Monoclinic CaCdSn3O8 from first principles

This crystal was built from Ca2Sn3O8 (C2/m) by replacing 50% of the Ca by Sr in an ordered pattern, then replacing Sr by Cd.

Method
We optimised the atoms and lattice with plane-wave r2SCAN in our DFT code, keeping the symmetry. We then ran the hybrid HSE06 (VASP) on the result. For comparison we relaxed it with PBEsol (our DFT code).

Computing times, on virtual CPUs of a shared AMD EPYC server
Method | k-points | One run
r2SCAN (our DFT code) | 5×5×5 | 98 s on 1 CPU
PBEsol (our DFT code) | 5×5×5 | 75 s on 1 CPU
r2SCAN+rVV10 (our DFT code) | 5×5×5 | 62 s on 1 CPU
MGGAC (VASP) | 5×5×5 | not given
B3LYP (our DFT code) | 3×3×3 | 81 s on 1 CPU
HSE06 (VASP) | 3×3×3 | not given
One run is the wall time to compute the 13-atom cell from scratch, at fixed geometry with those k-points, plus any analysis of its bands, orbitals and charges, which differs between methods.

Properties
Property | Method and value
Band gap (eV) | r2SCAN gives 2.59, HSE06 gives 3.60, PBEsol gives 1.93
Formation energy (eV/atom) | r2SCAN gives −1.995, PBEsol gives −1.860
Volume per atom (Å³) | r2SCAN gives 13.69, PBEsol gives 13.68
Mean static permittivity | r2SCAN gives 9.7, PBEsol gives 10.6
Bulk modulus (GPa) | PBEsol gives 117
Harmonic-mean electron mass (m_e) | r2SCAN gives 0.301, PBEsol gives 0.280

In r2SCAN the gap is indirect; the valence edge is mainly O p.

Stability
At 0 K, r2SCAN finds no imaginary vibration at the zone centre.

Structure
The crystal is monoclinic, Cm (No. 8), with a = 11.186 Å, b = 6.335 Å, c = 5.343 Å, β = 110.0°. Its sites are O 2a (0.1008, 0, 0.409), 2a (0.8976, 0, 0.588), 2a (0.3915, 0, 0.568), 2a (0.6066, 0, 0.436), 4b (0.1105, 0.220, 0.894), 4b (0.3899, 0.278, 0.104); Cd 2a (0.2831, 0, 0.852); Ca 2a (0.7193, 0, 0.152); Sn 2a (0.0004, 0, 0.998), 4b (0.4999, 0.239, 0.500). Ca has 6 O at 2.28 to 2.49 Å; Cd has 6 O at 2.24 to 2.54 Å; Sn has 6 O at 2.03 to 2.15 Å.